Relaxed structures: Pt2Se3Te

A uniaxial stress strained Pt2Se3Te along [1-100]. Positive strain is tensile. The atoms and the rest of the lattice relaxed, so that the only stress is the imposed one.

Pt2Se3Te (P3m1), relaxed in r2SCAN+D3(BJ) (our DFT code):
{"group": "P3m1", "cell": {"a": 3.82, "c": 10.291}, "sites": [["Pt", "1b", "1/3", "2/3", 0.011], ["Pt", "1b", "1/3", "2/3", 0.4933], ["Se", "1a", 0, 0, 0.3712], ["Se", "1c", "2/3", "1/3", 0.1374], ["Se", "1c", "2/3", "1/3", 0.6145], ["Te", "1a", 0, 0, 0.8727]]}

Pt2Se3Te (P3m1), relaxed in rVV10 (our DFT code):
{"group": "P3m1", "cell": {"a": 3.909, "c": 10.366}, "sites": [["Pt", "1b", "1/3", "2/3", 0.0105], ["Pt", "1b", "1/3", "2/3", 0.4938], ["Se", "1a", 0, 0, 0.3698], ["Se", "1c", "2/3", "1/3", 0.1386], ["Se", "1c", "2/3", "1/3", 0.6167], ["Te", "1a", 0, 0, 0.8705]]}

Pt2Se3Te (P3m1), relaxed in optPBE-vdW (VASP):
{"group": "P3m1", "cell": {"a": 3.885, "c": 10.566}, "sites": [["Pt", "1b", "1/3", "2/3", 0.0109], ["Pt", "1b", "1/3", "2/3", 0.4933], ["Se", "1a", 0, 0, 0.3721], ["Se", "1c", "2/3", "1/3", 0.1361], ["Se", "1c", "2/3", "1/3", 0.6136], ["Te", "1a", 0, 0, 0.874]]}

Pt2Se3Te (P3m1), relaxed in HSE06+D3(BJ) (our DFT code):
{"group": "P3m1", "cell": {"a": 3.796, "c": 9.587}, "sites": [["Pt", "1b", "1/3", "2/3", 0.0098], ["Pt", "1b", "1/3", "2/3", 0.4953], ["Se", "1a", 0, 0, 0.3664], ["Se", "1c", "2/3", "1/3", 0.1422], ["Se", "1c", "2/3", "1/3", 0.6225], ["Te", "1a", 0, 0, 0.8638]]}

Pt2Se3Te (P3m1), relaxed in optB88-vdW (CP2K):
{"group": "P3m1", "cell": {"a": 3.881, "c": 10.616}, "sites": [["Pt", "1b", "1/3", "2/3", 0.0138], ["Pt", "1b", "1/3", "2/3", 0.4916], ["Se", "1a", 0, 0, 0.3704], ["Se", "1c", "2/3", "1/3", 0.1381], ["Se", "1c", "2/3", "1/3", 0.612], ["Te", "1a", 0, 0, 0.8741]]}

Pt2Se3Te (P3m1), -2% uniaxial strain along [1-100], relaxed in r2SCAN+D3(BJ) (our DFT code):
{"group": "Cm", "cell": {"a": 6.484, "b": 3.841, "c": 10.467, "beta": 91.01}, "sites": [["Pt", "2a", 0.3328, 0, 0.5079], ["Pt", "2a", 0.3338, 0, 0.9877], ["Se", "2a", 0.0008, 0, 0.6292], ["Se", "2a", 0.1652, 0.5, 0.3872], ["Se", "2a", 0.1662, 0.5, 0.8623], ["Te", "2a", 0.0012, 0, 0.1256]]}

Pt2Se3Te (P3m1), -2% uniaxial strain along [1-100], relaxed in rVV10 (our DFT code):
{"group": "Cm", "cell": {"a": 6.636, "b": 3.932, "c": 10.485, "beta": 90.92}, "sites": [["Pt", "2a", 0.3328, 0, 0.5067], ["Pt", "2a", 0.3339, 0, 0.989], ["Se", "2a", 0.0006, 0, 0.6305], ["Se", "2a", 0.1652, 0.5, 0.3837], ["Se", "2a", 0.1665, 0.5, 0.8611], ["Te", "2a", 0.001, 0, 0.1291]]}

Pt2Se3Te (P3m1), -2% uniaxial strain along [1-100], relaxed in optPBE-vdW (VASP):
{"group": "Cm", "cell": {"a": 6.594, "b": 3.906, "c": 10.737, "beta": 91.03}, "sites": [["Pt", "2a", 0.3328, 0, 0.5079], ["Pt", "2a", 0.3339, 0, 0.9878], ["Se", "2a", 0.0009, 0, 0.6283], ["Se", "2a", 0.165, 0.5, 0.388], ["Se", "2a", 0.1661, 0.5, 0.8635], ["Te", "2a", 0.0013, 0, 0.1244]]}

Pt2Se3Te (P3m1), -2% uniaxial strain along [1-100], relaxed in HSE06+D3(BJ) (our DFT code):
{"group": "Cm", "cell": {"a": 6.444, "b": 3.821, "c": 9.676, "beta": 90.91}, "sites": [["Pt", "2a", 0.3331, 0, 0.5051], ["Pt", "2a", 0.3335, 0, 0.9898], ["Se", "2a", 0.0004, 0, 0.634], ["Se", "2a", 0.1661, 0.5, 0.3777], ["Se", "2a", 0.1666, 0.5, 0.8573], ["Te", "2a", 0.0003, 0, 0.136]]}

Pt2Se3Te (P3m1), -2% uniaxial strain along [1-100], relaxed in optB88-vdW (CP2K):
{"group": "Cm", "cell": {"a": 6.588, "b": 3.902, "c": 10.776, "beta": 90.99}, "sites": [["Pt", "2a", 0.3326, 0, 0.5092], ["Pt", "2a", 0.3341, 0, 0.9853], ["Se", "2a", 0.0005, 0, 0.6298], ["Se", "2a", 0.1649, 0.5, 0.3891], ["Se", "2a", 0.1664, 0.5, 0.8618], ["Te", "2a", 0.0015, 0, 0.1248]]}

Pt2Se3Te (P3m1), -1% uniaxial strain along [1-100], relaxed in r2SCAN+D3(BJ) (our DFT code):
{"group": "Cm", "cell": {"a": 6.55, "b": 3.83, "c": 10.375, "beta": 90.5}, "sites": [["Pt", "2a", 0.333, 0, 0.5073], ["Pt", "2a", 0.3337, 0, 0.9884], ["Se", "2a", 0.0003, 0, 0.6291], ["Se", "2a", 0.1658, 0.5, 0.3863], ["Se", "2a", 0.1665, 0.5, 0.8624], ["Te", "2a", 0.0007, 0, 0.1265]]}

Pt2Se3Te (P3m1), -1% uniaxial strain along [1-100], relaxed in rVV10 (our DFT code):
{"group": "Cm", "cell": {"a": 6.704, "b": 3.921, "c": 10.426, "beta": 90.43}, "sites": [["Pt", "2a", 0.3332, 0, 0.5064], ["Pt", "2a", 0.3335, 0, 0.9892], ["Se", "2a", 0.0004, 0, 0.6303], ["Se", "2a", 0.1661, 0.5, 0.3835], ["Se", "2a", 0.1665, 0.5, 0.8613], ["Te", "2a", 0.0003, 0, 0.1293]]}

Pt2Se3Te (P3m1), -1% uniaxial strain along [1-100], relaxed in optPBE-vdW (VASP):
{"group": "Cm", "cell": {"a": 6.661, "b": 3.895, "c": 10.645, "beta": 90.51}, "sites": [["Pt", "2a", 0.3329, 0, 0.5074], ["Pt", "2a", 0.3337, 0, 0.9884], ["Se", "2a", 0.0004, 0, 0.6282], ["Se", "2a", 0.1657, 0.5, 0.3872], ["Se", "2a", 0.1665, 0.5, 0.8636], ["Te", "2a", 0.0008, 0, 0.1253]]}

Pt2Se3Te (P3m1), -1% uniaxial strain along [1-100], relaxed in HSE06+D3(BJ) (our DFT code):
{"group": "Cm", "cell": {"a": 6.51, "b": 3.808, "c": 9.634, "beta": 90.45}, "sites": [["Pt", "2a", 0.3332, 0, 0.9898], ["Pt", "2a", 0.3334, 0, 0.5051], ["Se", "2a", 0.0005, 0, 0.6338], ["Se", "2a", 0.1664, 0.5, 0.8575], ["Se", "2a", 0.1665, 0.5, 0.3779], ["Te", "2a", 0.5, 0.5, 0.1358]]}

Pt2Se3Te (P3m1), -1% uniaxial strain along [1-100], relaxed in optB88-vdW (CP2K):
{"group": "Cm", "cell": {"a": 6.655, "b": 3.891, "c": 10.695, "beta": 90.5}, "sites": [["Pt", "2a", 0.3329, 0, 0.5087], ["Pt", "2a", 0.3338, 0, 0.9859], ["Se", "2a", 0.0003, 0, 0.6295], ["Se", "2a", 0.1657, 0.5, 0.3884], ["Se", "2a", 0.1665, 0.5, 0.862], ["Te", "2a", 0.0008, 0, 0.1255]]}

Pt2Se3Te (P3m1), +1% uniaxial strain along [1-100], relaxed in r2SCAN+D3(BJ) (our DFT code):
{"group": "Cm", "cell": {"a": 6.682, "b": 3.809, "c": 10.222, "beta": 90.46}, "sites": [["Pt", "2a", 0.1664, 0.5, 0.5063], ["Pt", "2a", 0.1669, 0.5, 0.9894], ["Se", "2a", 0.0004, 0, 0.6286], ["Se", "2a", 0.3326, 0, 0.385], ["Se", "2a", 0.3331, 0, 0.8628], ["Te", "2a", 0.0005, 0, 0.1278]]}

Pt2Se3Te (P3m1), +1% uniaxial strain along [1-100], relaxed in rVV10 (our DFT code):
{"group": "Cm", "cell": {"a": 6.839, "b": 3.898, "c": 10.312, "beta": 90.42}, "sites": [["Pt", "2a", 0.1665, 0.5, 0.506], ["Pt", "2a", 0.1669, 0.5, 0.9897], ["Se", "2a", 0.0004, 0, 0.63], ["Se", "2a", 0.3327, 0, 0.3831], ["Se", "2a", 0.3331, 0, 0.8615], ["Te", "2a", 0.0004, 0, 0.1297]]}

Pt2Se3Te (P3m1), +1% uniaxial strain along [1-100], relaxed in optPBE-vdW (VASP):
{"group": "Cm", "cell": {"a": 6.795, "b": 3.874, "c": 10.496, "beta": 90.47}, "sites": [["Pt", "2a", 0.1665, 0.5, 0.5064], ["Pt", "2a", 0.1669, 0.5, 0.9894], ["Se", "2a", 0.0005, 0, 0.6278], ["Se", "2a", 0.3326, 0, 0.386], ["Se", "2a", 0.333, 0, 0.864], ["Te", "2a", 0.0005, 0, 0.1265]]}

Pt2Se3Te (P3m1), +1% uniaxial strain along [1-100], relaxed in HSE06+D3(BJ) (our DFT code):
{"group": "Cm", "cell": {"a": 6.641, "b": 3.785, "c": 9.539, "beta": 90.4}, "sites": [["Pt", "2a", 0.1666, 0.5, 0.5048], ["Pt", "2a", 0.1668, 0.5, 0.9901], ["Se", "2a", 0.0002, 0, 0.6335], ["Se", "2a", 0.3331, 0, 0.3778], ["Se", "2a", 0.3333, 0, 0.8578], ["Te", "2a", 0, 0, 0.1359]]}

Pt2Se3Te (P3m1), +1% uniaxial strain along [1-100], relaxed in optB88-vdW (CP2K):
{"group": "Cm", "cell": {"a": 6.789, "b": 3.871, "c": 10.551, "beta": 90.43}, "sites": [["Pt", "2a", 0.1662, 0.5, 0.5078], ["Pt", "2a", 0.1671, 0.5, 0.9869], ["Se", "2a", 0.0002, 0, 0.6291], ["Se", "2a", 0.3325, 0, 0.3873], ["Se", "2a", 0.3333, 0, 0.8624], ["Te", "2a", 0.0006, 0, 0.1266]]}

Pt2Se3Te (P3m1), +2% uniaxial strain along [1-100], relaxed in r2SCAN+D3(BJ) (our DFT code):
{"group": "Cm", "cell": {"a": 6.748, "b": 3.798, "c": 10.159, "beta": 90.91}, "sites": [["Pt", "2a", 0.1663, 0.5, 0.506], ["Pt", "2a", 0.1671, 0.5, 0.9897], ["Se", "2a", 0.0009, 0, 0.6285], ["Se", "2a", 0.3319, 0, 0.3846], ["Se", "2a", 0.3329, 0, 0.863], ["Te", "2a", 0.0009, 0, 0.1282]]}

Pt2Se3Te (P3m1), +2% uniaxial strain along [1-100], relaxed in rVV10 (our DFT code):
{"group": "Cm", "cell": {"a": 6.907, "b": 3.887, "c": 10.261, "beta": 90.82}, "sites": [["Pt", "2a", 0.1663, 0.5, 0.5058], ["Pt", "2a", 0.1671, 0.5, 0.9899], ["Se", "2a", 0.0009, 0, 0.6298], ["Se", "2a", 0.332, 0, 0.383], ["Se", "2a", 0.3329, 0, 0.8617], ["Te", "2a", 0.0008, 0, 0.1298]]}

Pt2Se3Te (P3m1), +2% uniaxial strain along [1-100], relaxed in optPBE-vdW (VASP):
{"group": "Cm", "cell": {"a": 6.862, "b": 3.863, "c": 10.432, "beta": 90.92}, "sites": [["Pt", "2a", 0.1663, 0.5, 0.5061], ["Pt", "2a", 0.1672, 0.5, 0.9898], ["Se", "2a", 0.001, 0, 0.6276], ["Se", "2a", 0.3318, 0, 0.3856], ["Se", "2a", 0.3327, 0, 0.8641], ["Te", "2a", 0.001, 0, 0.1268]]}

Pt2Se3Te (P3m1), +2% uniaxial strain along [1-100], relaxed in HSE06+D3(BJ) (our DFT code):
{"group": "Cm", "cell": {"a": 6.707, "b": 3.773, "c": 9.5, "beta": 90.82}, "sites": [["Pt", "2a", 0.1665, 0.5, 0.5047], ["Pt", "2a", 0.1669, 0.5, 0.9902], ["Se", "2a", 0.0005, 0, 0.6333], ["Se", "2a", 0.3326, 0, 0.3779], ["Se", "2a", 0.3332, 0, 0.858], ["Te", "2a", 0.0003, 0, 0.1358]]}

Pt2Se3Te (P3m1), +2% uniaxial strain along [1-100], relaxed in optB88-vdW (CP2K):
{"group": "Cm", "cell": {"a": 6.856, "b": 3.861, "c": 10.484, "beta": 90.87}, "sites": [["Pt", "2a", 0.1661, 0.5, 0.5074], ["Pt", "2a", 0.1673, 0.5, 0.9873], ["Se", "2a", 0.0008, 0, 0.6289], ["Se", "2a", 0.3318, 0, 0.3868], ["Se", "2a", 0.3329, 0, 0.8626], ["Te", "2a", 0.0011, 0, 0.1271]]}

Pt2Se3Te (P3m1), +2% uniaxial strain along [1-100], other dimensions held, relaxed in r2SCAN+D3(BJ) (our DFT code):
{"group": "Cm", "cell": {"a": 6.748, "b": 3.82, "c": 10.295, "beta": 90.0}, "sites": [["Pt", "2a", 0.1665, 0.5, 0.5065], ["Pt", "2a", 0.167, 0.5, 0.9893], ["Se", "2a", 0.3343, 0, 0.3869], ["Se", "2a", 0.335, 0, 0.8644], ["Se", "2a", 0.4988, 0.5, 0.6271], ["Te", "2a", 0.4983, 0.5, 0.1257]]}

Pt2Se3Te (P3m1), +2% uniaxial strain along [1-100], other dimensions held, relaxed in rVV10 (our DFT code):
{"group": "Cm", "cell": {"a": 6.907, "b": 3.91, "c": 10.366, "beta": 90.0}, "sites": [["Pt", "2a", 0.1664, 0.5, 0.5061], ["Pt", "2a", 0.1671, 0.5, 0.9898], ["Se", "2a", 0.3341, 0, 0.3846], ["Se", "2a", 0.335, 0, 0.863], ["Se", "2a", 0.4989, 0.5, 0.6286], ["Te", "2a", 0.4986, 0.5, 0.128]]}

Pt2Se3Te (P3m1), +2% uniaxial strain along [1-100], other dimensions held, relaxed in optPBE-vdW (VASP):
{"group": "Cm", "cell": {"a": 6.863, "b": 3.884, "c": 10.57, "beta": 90.0}, "sites": [["Pt", "2a", 0.1665, 0.5, 0.5066], ["Pt", "2a", 0.167, 0.5, 0.9894], ["Se", "2a", 0.3343, 0, 0.3878], ["Se", "2a", 0.335, 0, 0.8656], ["Se", "2a", 0.4988, 0.5, 0.6262], ["Te", "2a", 0.4983, 0.5, 0.1244]]}

Pt2Se3Te (P3m1), +2% uniaxial strain along [1-100], other dimensions held, relaxed in HSE06+D3(BJ) (our DFT code):
{"group": "Cm", "cell": {"a": 6.707, "b": 3.796, "c": 9.583, "beta": 90.0}, "sites": [["Pt", "2a", 0.1664, 0.5, 0.5046], ["Pt", "2a", 0.167, 0.5, 0.9904], ["Se", "2a", 0.3342, 0, 0.3789], ["Se", "2a", 0.335, 0, 0.8594], ["Se", "2a", 0.4988, 0.5, 0.632], ["Te", "2a", 0.4986, 0.5, 0.1346]]}

Pt2Se3Te (P3m1), +2% uniaxial strain along [1-100], other dimensions held, relaxed in optB88-vdW (CP2K):
{"group": "Cm", "cell": {"a": 6.856, "b": 3.881, "c": 10.618, "beta": 90.0}, "sites": [["Pt", "2a", 0.1666, 0.5, 0.5082], ["Pt", "2a", 0.1669, 0.5, 0.9866], ["Se", "2a", 0.3345, 0, 0.3892], ["Se", "2a", 0.3349, 0, 0.8636], ["Se", "2a", 0.4989, 0.5, 0.6279], ["Te", "2a", 0.4982, 0.5, 0.1245]]}
